Relaxed structures: WTi2SnS8

A uniaxial stress strained WTi2SnS8 along [001]. Positive strain is tensile. Indices refer to the conventional cell of the ordered crystal (C2/m). The atoms and the rest of the lattice relaxed, so that the only stress is the imposed one.

WTi2SnS8 (C2/m), -2% uniaxial strain along [001], relaxed in PBE (GPAW):
{"group": "C2/m", "cell": {"a": 11.751, "b": 6.929, "c": 7.298, "beta": 121.49}, "sites": [["S", "4i", 0.2378, 0, 0.722], ["S", "4i", 0.2416, 0.5, 0.7297], ["S", "8j", 0.0047, 0.2524, 0.2728], ["Sn", "2b", 0, 0.5, 0], ["Ti", "4f", 0.25, 0.25, 0.5], ["W", "2d", 0, 0.5, 0.5]]}

WTi2SnS8 (C2/m), -1% uniaxial strain along [001], relaxed in PBE (GPAW):
{"group": "C2/m", "cell": {"a": 11.748, "b": 6.929, "c": 7.373, "beta": 121.82}, "sites": [["S", "4i", 0.2373, 0, 0.7194], ["S", "4i", 0.2425, 0.5, 0.7283], ["S", "8j", 0.004, 0.2536, 0.2731], ["Sn", "2b", 0, 0.5, 0], ["Ti", "4f", 0.25, 0.25, 0.5], ["W", "2d", 0, 0.5, 0.5]]}

WTi2SnS8 (C2/m), +1% uniaxial strain along [001], relaxed in PBE (GPAW):
{"group": "C2/m", "cell": {"a": 11.744, "b": 6.929, "c": 7.522, "beta": 122.5}, "sites": [["S", "4i", 0.2364, 0, 0.7142], ["S", "4i", 0.2444, 0.5, 0.7255], ["S", "8j", 0.0026, 0.256, 0.2735], ["Sn", "2b", 0, 0.5, 0], ["Ti", "4f", 0.25, 0.25, 0.5], ["W", "2d", 0, 0.5, 0.5]]}

WTi2SnS8 (C2/m), +2% uniaxial strain along [001], relaxed in PBE (GPAW):
{"group": "C2/m", "cell": {"a": 11.74, "b": 6.929, "c": 7.596, "beta": 122.82}, "sites": [["S", "4i", 0.2359, 0, 0.7117], ["S", "4i", 0.2453, 0.5, 0.7242], ["S", "8j", 0.0019, 0.257, 0.2739], ["Sn", "2b", 0, 0.5, 0], ["Ti", "4f", 0.25, 0.25, 0.5], ["W", "2d", 0, 0.5, 0.5]]}

WTi2SnS8 (C2/m), +2% uniaxial strain along [001], other dimensions held, relaxed in PBE (GPAW):
{"group": "C2/m", "cell": {"a": 11.813, "b": 6.929, "c": 7.596, "beta": 122.68}, "sites": [["S", "4i", 0.237, 0, 0.7126], ["S", "4i", 0.2438, 0.5, 0.7232], ["S", "8j", 0.0032, 0.2569, 0.2751], ["Sn", "2b", 0, 0.5, 0], ["Ti", "4f", 0.25, 0.25, 0.5], ["W", "2d", 0, 0.5, 0.5]]}
